Relaxed structures: Pb2SSe

In Pb2SSe, every Pb atom was replaced by Ge or Sn. Each began in the structure of Pb2SSe, and the atoms and the lattice relaxed within its symmetry.

Pb2SSe (R-3m), relaxed in PBEsol (VASP):
{"group": "R-3m", "cell": {"a": 4.243, "c": 83.144}, "sites": [["Pb", "3a", 0, 0, 0], ["Pb", "3b", 0, 0, 0.5], ["Pb", "6c", 0, 0, 0.1265], ["Pb", "6c", 0, 0, 0.2469], ["Pb", "6c", 0, 0, 0.3765], ["S", "6c", 0, 0, 0.1868], ["S", "6c", 0, 0, 0.4397], ["Se", "6c", 0, 0, 0.0648], ["Se", "6c", 0, 0, 0.3118]]}

Ge2SSe (R-3m), unstable to distortion according to a learned potential, relaxed in PBEsol (VASP):
{"group": "R-3m", "cell": {"a": 3.856, "c": 75.438}, "sites": [["Ge", "3a", 0, 0, 0], ["Ge", "3b", 0, 0, 0.5], ["Ge", "6c", 0, 0, 0.1267], ["Ge", "6c", 0, 0, 0.2465], ["Ge", "6c", 0, 0, 0.3767], ["S", "6c", 0, 0, 0.1867], ["S", "6c", 0, 0, 0.4401], ["Se", "6c", 0, 0, 0.0651], ["Se", "6c", 0, 0, 0.3117]]}

Sn2SSe (R-3m), relaxed in PBEsol (VASP):
{"group": "R-3m", "cell": {"a": 4.135, "c": 80.896}, "sites": [["S", "6c", 0, 0, 0.1867], ["S", "6c", 0, 0, 0.44], ["Se", "6c", 0, 0, 0.065], ["Se", "6c", 0, 0, 0.3117], ["Sn", "3a", 0, 0, 0], ["Sn", "3b", 0, 0, 0.5], ["Sn", "6c", 0, 0, 0.1266], ["Sn", "6c", 0, 0, 0.2466], ["Sn", "6c", 0, 0, 0.3767]]}

Sn2SSe (R-3m), held on the lattice of Pb2SSe, relaxed in PBEsol (VASP):
{"group": "R-3m", "cell": {"a": 4.243, "c": 83.149}, "sites": [["S", "6c", 0, 0, 0.1867], ["S", "6c", 0, 0, 0.4398], ["Se", "6c", 0, 0, 0.0649], ["Se", "6c", 0, 0, 0.3117], ["Sn", "3a", 0, 0, 0], ["Sn", "3b", 0, 0, 0.5], ["Sn", "6c", 0, 0, 0.1265], ["Sn", "6c", 0, 0, 0.2468], ["Sn", "6c", 0, 0, 0.3766]]}
